Crystal record: ZrMo2Se8 (P-3m1)

ZrMo2Se8 was built from ZrMo2O8 (P-3m1) by replacing O by Se.

Our DFT code relaxed the cell in r2SCAN+D3(BJ), with our DFT code's soft PAW datasets, plane waves to 500 eV, Gaussian smearing of 0.02 eV. A copy was also relaxed with the hybrid HSE06+D3(BJ) (VASP) and rVV10 (our DFT code).

Computing times, on virtual CPUs of a shared AMD EPYC server
Method | k-points | One run
r2SCAN+D3(BJ) (our DFT code) | 4×4×4 | 42 s on 1 CPU
r2SCAN+D3(BJ) (VASP) | 4×4×4 | not given
rVV10 (our DFT code) | 4×4×4 | 23 s on 1 CPU
MS1 (VASP) | 4×4×4 | not given
SCAN0 (VASP) | 2×2×2 | not given
HSE06+D3(BJ) (VASP) | 3×3×3 | not given
PBEsol+DMFT (w2dynamics) | 6×6×6 | not given
One run is the wall time to compute the 11-atom cell from scratch, at fixed geometry with those k-points, plus any analysis of its bands, orbitals and charges, which differs between methods. Semilocal runs correct the energies, forces and stresses of HSE06+D3(BJ) (VASP) for a coarse k-mesh, and a single run's time leaves them out. DMFT's k-points and times are for primitive cells, which can have fewer atoms, and one run covers its bands and all the iterations of its loop.

A machine-learned potential finds that this structure, once disturbed, distorts and gains at least 137 meV per atom. HSE06+D3(BJ) (VASP): In tests on layered crystals, this functional made a layer's own lattice about 1% too small, and put the layers about 3% too close. The HSE06+D3(BJ) k-mesh is coarse, which can put its gap about 0.05 eV off.

data_ZrMo2Se8
_symmetry_space_group_name_H-M 'P-3m1'
_symmetry_Int_Tables_number 164
_cell_length_a 7.571
_cell_length_b 7.571
_cell_length_c 6.318
_cell_angle_alpha 90
_cell_angle_beta 90
_cell_angle_gamma 120
loop_
_atom_site_label
_atom_site_fract_x
_atom_site_fract_y
_atom_site_fract_z
Se1 0.6667 0.3333 0.3026
Se2 0.1614 0.3228 0.2504
Zr1 0 0 0
Mo1 0.3333 0.6667 0.343

Zr has 6 Se at 2.64 Å; Mo has 4 Se at 2.24 to 2.33 Å.

Property | r2SCAN+D3(BJ) | HSE06+D3(BJ) | rVV10
Band gap (eV) | 0.36 | 0.51 | 0.22
Formation energy (eV/atom) | −0.374 | −0.239 | −0.267
Volume per atom (Å³) | 28.51 | 26.55 | 29.18
Harmonic-mean electron mass (m_e) | 0.719 | n/a | n/a
Harmonic-mean hole mass (m_e) | 0.50 | n/a | n/a
Highest TO phonon at Γ (cm⁻¹) | 378 | n/a | 349

In r2SCAN+D3(BJ) the gap is indirect; the valence edge is mainly Se p; the conduction edge is mainly Mo d and Se p. SCAN0 typically makes a semiconductor's gap 0.7 eV too wide. The hybrid SCAN0 in the program VASP disagrees on the band gap, giving 1.33 eV. Dynamical mean-field theory (PBEsol+DMFT in w2dynamics; U = 3.2 eV and J = 0.53 eV on Mo d; a static U of 3 eV on Se p) describes the paramagnet at 600 K. Such results depend on U and J, and a gap is typically 0.6 eV off. The paramagnet is an insulator, whose states are 5% Mo d just below the gap and 42% just above. It has a gap of about 0.3 eV and no large unscreened d moment.

At 0 K, r2SCAN+D3(BJ) finds a vibration that is very soft or unstable.